Tetragonal RbLi2CuSe2 from first principles

The starting structure is a calculated one, made by putting other elements into a structure from the Materials Project or the Crystallography Open Database and relaxing it with the learned potential PET-OMat.

The geometry is from PBEsol (VASP, 520 eV cutoff) under symmetry constraints. Single-point runs followed with the hybrid HSE06 (VASP). Values from the machine-learned potential PET-MAD-S 1.6 and r2SCAN (VASP) follow a separate relaxation.

Computing times, on virtual CPUs of a shared Intel Xeon server
Method | k-points | One run
PBEsol (VASP) | 6×6×6 | 66 s on 1 CPU
r2SCAN (VASP) | 6×6×6 | 3.2 min on 2 CPUs
SCAN+rVV10 (VASP) | 6×6×6 | 3.3 min on 6 CPUs
B3LYP (VASP) | 3×3×3 | 2.6 min on 1 CPU
HSE06 (VASP) | 3×3×3 | 2.7 min on 1 CPU
HSE06+BSE (VASP) | 6×6×6 | 29 min on 16 CPUs
PET-MAD-S 1.6 | n/a | under 1 s on 1 CPU
One run is the wall time to compute the 6-atom cell from scratch, at fixed geometry with those k-points, plus any analysis of its bands, orbitals and charges, which differs between methods. The time of a method with +BSE in its name includes its semilocal bands and screening, but not the run whose gap it borrows.

The relaxed crystal lies within 0.1 Å of the higher symmetry I4/mmm. In a test of crystals so near a higher symmetry, about one in twenty had stopped over 1 meV per atom short of its minimum. Optical values are for the mean permittivity over polarisations, from direct transitions, broadened by 0.1 eV or more, and lack excitons, local fields and phonons. They have a k-mesh of their own (10×10×10), which can leave them a few per cent off. For HSE06 they come from its own bands, often on a coarser mesh. The onset of absorption is not the band gap. In tests on known crystals, it was typically 23% too low in PBEsol and 8% too low in r2SCAN, but 9% too high with the hybrid HSE06. In tests on transparent crystals, the index at 589 nm was typically 11% too high in PBEsol and 6% too high in r2SCAN, and 3 or 4% off with the hybrid HSE06. In tests on known crystals, the index and extinction at 193 nm were typically 0.1 off, and at times 0.6. A method whose gap is too narrow can find absorption in a crystal that is really transparent at that wavelength.

The crystal is tetragonal, I4mm (No. 107), with a = 4.625 Å, c = 13.581 Å. Its sites are Li 4b (0, 1/2, 0.2550); Cu 2a (0, 0, 0.5057); Se 2a (0, 0, 0.6686), 2a (0, 0, 0.3427); Rb 2a (0, 0, 0.0026). Li has 4 Se at 2.59 to 2.60 Å.

At 0 K, PBEsol finds almost no stiffness against one strain.

Property | PBEsol | HSE06 | PET-MAD-S 1.6 | r2SCAN
Band gap (eV) | 2.12 | 3.30 | n/a | 2.69
Formation energy (eV/atom) | −0.907 | n/a | −1.082 | −1.093
Volume per atom (Å³) | 24.21 | n/a | 24.79 | 24.62
Onset of strong absorption (10 per μm), in eV | 3.02 | 4.17 | n/a | 3.49
Reflectance at 589 nm (%) | 17.8 | 12.5 | n/a | 14.4
Refractive index at 589 nm | 2.46 | 2.10 | n/a | 2.22
Extinction coefficient at 193 nm | 1.56 | 1.99 | n/a | 1.45
Harmonic-mean electron mass (m_e) | 0.347 | n/a | n/a | 0.378
Harmonic-mean hole mass (m_e) | 0.95 | n/a | n/a | 0.99
Mean electronic permittivity | 4.52 | n/a | n/a | n/a

In PBEsol the gap is indirect; the valence edge is mainly Se p and Cu d; the conduction edge is mainly Cu d and Se s. Excitons were added by the Bethe-Salpeter equation (HSE06+BSE, in VASP), on r2SCAN bands moved rigidly to the gap of HSE06. In tests, such excitons' binding energies lay 10 to 90% above those of published calculations. The ions are held still. In a polar crystal their screening weakens the real binding, at times severalfold if it is well under 1 eV. The equation's k-mesh and limited bands can put its refractive index 5% off, or 10% near the absorption edge. HSE06's gap is often 1 to 3 eV too narrow in a wide-gap crystal, and about 1 eV in a thin film, which puts the excitons too low by as much, and an index up to 15% too high. In HSE06+BSE, the lowest direct exciton's binding energy is 0.67 eV and the mean refractive index at 589 nm is 2.38. The binding energy counts from the smallest direct gap, and that exciton is dark or weak.